Relaxed structures: InGa4P2Sb3

In InGa4P2Sb3 at 4 GPa, every Ga atom was replaced by B or Al. Each began in the structure of InGa4P2Sb3, and the atoms and the lattice relaxed at 4 GPa within its symmetry.

InB4P2Sb3 (R3m), at 4 GPa, relaxed in r2SCAN (our DFT code):
{"group": "R3m", "cell": {"a": 3.644, "c": 45.619}, "sites": [["B", "3a", 0, 0, 0.2044], ["B", "3a", 0, 0, 0.5929], ["B", "3a", 0, 0, 0.8047], ["B", "3a", 0, 0, 0.9922], ["In", "3a", 0, 0, 0.4029], ["P", "3a", 0, 0, 0.5505], ["P", "3a", 0, 0, 0.7624], ["Sb", "3a", 0, 0, 0.1549], ["Sb", "3a", 0, 0, 0.3423], ["Sb", "3a", 0, 0, 0.9429]]}

InB4P2Sb3 (R3m), at 4 GPa, relaxed in PBEsol (our DFT code):
{"group": "R3m", "cell": {"a": 3.615, "c": 45.445}, "sites": [["B", "3a", 0, 0, 0.008], ["B", "3a", 0, 0, 0.1952], ["B", "3a", 0, 0, 0.4072], ["B", "3a", 0, 0, 0.7952], ["In", "3a", 0, 0, 0.5975], ["P", "3a", 0, 0, 0.2373], ["P", "3a", 0, 0, 0.4496], ["Sb", "3a", 0, 0, 0.0572], ["Sb", "3a", 0, 0, 0.658], ["Sb", "3a", 0, 0, 0.8447]]}

InB4P2Sb3 (R3m), at 4 GPa, relaxed in HSE06 (our DFT code):
{"group": "R3m", "cell": {"a": 3.633, "c": 45.465}, "sites": [["B", "3a", 0, 0, 0.0078], ["B", "3a", 0, 0, 0.1952], ["B", "3a", 0, 0, 0.4071], ["B", "3a", 0, 0, 0.7957], ["In", "3a", 0, 0, 0.597], ["P", "3a", 0, 0, 0.2377], ["P", "3a", 0, 0, 0.4495], ["Sb", "3a", 0, 0, 0.057], ["Sb", "3a", 0, 0, 0.6578], ["Sb", "3a", 0, 0, 0.8452]]}

InAl4P2Sb3 (R3m), at 4 GPa, relaxed in r2SCAN (our DFT code) (doubtful: two programs disagree under PBEsol):
{"group": "R3m", "cell": {"a": 4.149, "c": 50.898}, "sites": [["Al", "3a", 0, 0, 0.0019], ["Al", "3a", 0, 0, 0.2005], ["Al", "3a", 0, 0, 0.4055], ["Al", "3a", 0, 0, 0.797], ["In", "3a", 0, 0, 0.5956], ["P", "3a", 0, 0, 0.2462], ["P", "3a", 0, 0, 0.4515], ["Sb", "3a", 0, 0, 0.0532], ["Sb", "3a", 0, 0, 0.65], ["Sb", "3a", 0, 0, 0.8484]]}

InAl4P2Sb3 (R3m), at 4 GPa, relaxed in PBEsol (our DFT code) (doubtful: two programs disagree under PBEsol):
{"group": "R3m", "cell": {"a": 4.133, "c": 50.694}, "sites": [["Al", "3a", 0, 0, 0.2031], ["Al", "3a", 0, 0, 0.5944], ["Al", "3a", 0, 0, 0.7994], ["Al", "3a", 0, 0, 0.9981], ["In", "3a", 0, 0, 0.4044], ["P", "3a", 0, 0, 0.5483], ["P", "3a", 0, 0, 0.7537], ["Sb", "3a", 0, 0, 0.1517], ["Sb", "3a", 0, 0, 0.3502], ["Sb", "3a", 0, 0, 0.9468]]}

InAl4P2Sb3 (R3m), at 4 GPa, relaxed in mBEEF (VASP):
{"group": "R3m", "cell": {"a": 4.147, "c": 50.804}, "sites": [["Al", "3a", 0, 0, 0.2029], ["Al", "3a", 0, 0, 0.5945], ["Al", "3a", 0, 0, 0.7994], ["Al", "3a", 0, 0, 0.9981], ["In", "3a", 0, 0, 0.4044], ["P", "3a", 0, 0, 0.5485], ["P", "3a", 0, 0, 0.7538], ["Sb", "3a", 0, 0, 0.1515], ["Sb", "3a", 0, 0, 0.35], ["Sb", "3a", 0, 0, 0.9468]]}

InAl4P2Sb3 (R3m), at 4 GPa, relaxed in HSE06 (our DFT code):
{"group": "R3m", "cell": {"a": 4.145, "c": 50.843}, "sites": [["Al", "3a", 0, 0, 0.002], ["Al", "3a", 0, 0, 0.2005], ["Al", "3a", 0, 0, 0.4055], ["Al", "3a", 0, 0, 0.797], ["In", "3a", 0, 0, 0.5956], ["P", "3a", 0, 0, 0.2463], ["P", "3a", 0, 0, 0.4515], ["Sb", "3a", 0, 0, 0.0532], ["Sb", "3a", 0, 0, 0.65], ["Sb", "3a", 0, 0, 0.8484]]}
